NbAuGa (P63/mmc)

NbAuGa was modelled from NbAuAl (P63/mmc) by replacing Al by Ga.

The geometry is from r2SCAN (our DFT code, 500 eV cutoff) under symmetry constraints. Values from the hybrid HISS (our DFT code), PBEsol (our DFT code) and the machine-learned potential PET-MAD-S 1.6 follow a separate relaxation.

Computing times, on virtual CPUs of a shared AMD EPYC server
Method | k-points | One run
r2SCAN (our DFT code) | 11×11×7 | 44 s on 1 CPU
PBEsol (our DFT code) | 11×11×7 | 23 s on 1 CPU
MS1 (VASP) | 11×11×7 | not given
SCAN (VASP) | 11×11×7 | not given
HISS (our DFT code) | 9×9×6 | 44 s on 6 CPUs
PET-MAD-S 1.6 | n/a | under 1 s on 1 CPU
One run is the wall time to compute the 6-atom cell from scratch, at fixed geometry with those k-points, plus any analysis of its bands, orbitals and charges, which differs between methods.

HISS tends to make a metal's bands too wide and its moments too large, so a GGA is often nearer to measurement. HISS is a doubly range-separated hybrid on PBE, with exact exchange only at middle range. The density of states is a broadened average over interpolated bands, and can be 20% or more from the value at the Fermi level itself.

data_NbAuGa
_symmetry_space_group_name_H-M 'P63/mmc'
_symmetry_Int_Tables_number 194
_cell_length_a 4.417
_cell_length_b 4.417
_cell_length_c 5.925
_cell_angle_alpha 90
_cell_angle_beta 90
_cell_angle_gamma 120
loop_
_atom_site_label
_atom_site_fract_x
_atom_site_fract_y
_atom_site_fract_z
Ga1 0.6667 0.3333 0.25
Nb1 0 0 0
Au1 0.3333 0.6667 0.25

Formation energy (eV/atom): r2SCAN gives −0.218, PBEsol gives −0.237, PET-MAD-S 1.6 gives −0.223
Volume per atom (Å³): r2SCAN gives 16.69, HISS gives 16.47, PBEsol gives 16.37, PET-MAD-S 1.6 gives 16.70
Bulk modulus (GPa): r2SCAN gives 172, PBEsol gives 176, PET-MAD-S 1.6 gives 174
Density of states at E_F (states/eV per atom): r2SCAN gives 0.58, HISS gives 0.38, PBEsol gives 0.62
Shear modulus (GPa): r2SCAN gives 70, PBEsol gives 75, PET-MAD-S 1.6 gives 67
Debye temperature from elasticity (K): r2SCAN gives 316, PBEsol gives 326, PET-MAD-S 1.6 gives 309
Highest phonon at Γ (cm⁻¹): PBEsol gives 226, PET-MAD-S 1.6 gives 213

It has no band gap in r2SCAN, and the states at the Fermi level are mainly Nb d. It has none in HISS either.

At 0 K, PBEsol finds a vibration that is very soft or unstable.